ZrWO5 (Pmm2)

ZrWO5 was built from HfWO5 (Pmm2; itself made from Ta2O5 by substitution) by replacing Hf by Zr.

How was it computed?
The geometry is from PBE (420 eV cutoff) under symmetry constraints. Single-point runs followed with r2SCAN. Values from the machine-learned potential PET-OMat-S follow a separate relaxation.

Computing times, on virtual CPUs of a shared Intel Xeon (Granite Rapids) server
Method | k-points | One run
PBE | 7×3×4 | 90 s on 1 CPU
r2SCAN | 7×3×4 | 3 min on 2 CPUs
PET-OMat-S | n/a | under 1 s on 1 CPU
One run is the wall time to compute the 14-atom cell from scratch, at fixed geometry with those k-points, plus any analysis of its bands, orbitals and charges, which differs between methods.

A machine-learned potential finds that this structure, once disturbed, distorts and gains at least 48 meV per atom. Spin-orbit coupling is left out of the properties listed below, though the crystal holds W.

What does the calculation predict?
Property | Method and value
Band gap (eV) | PBE gives 1.27, r2SCAN gives 1.55
Formation energy (eV/atom) | PBE gives −2.530
Volume per atom (Å³) | PBE gives 14.02, PET-OMat-S gives 13.73
Harmonic-mean electron mass (m_e) | PBE gives 0.674

In PBE the gap is indirect; the valence edge is mainly O p; the conduction edge is mainly W d.

What is known of its stability?
At 0 K, PET-OMat-S finds it unstable, with imaginary vibration at the zone centre (down to 142i cm⁻¹).

Where are the atoms?
data_ZrWO5
_symmetry_space_group_name_H-M 'Pmm2'
_symmetry_Int_Tables_number 25
_cell_length_a 3.846
_cell_length_b 8.203
_cell_length_c 6.223
_cell_angle_alpha 90
_cell_angle_beta 90
_cell_angle_gamma 90
loop_
_atom_site_label
_atom_site_fract_x
_atom_site_fract_y
_atom_site_fract_z
O1 0.5 0.2901 0.0017
O2 0.5 0.5 0.5087
O3 0.5 0 0.4645
O4 0 0.3163 0.343
O5 0 0.5 0.8045
O6 0 0.1574 0.6944
O7 0 0 0.1661
Zr1 0 0.2422 0.0209
W1 0 0.5 0.5118
W2 0 0 0.4987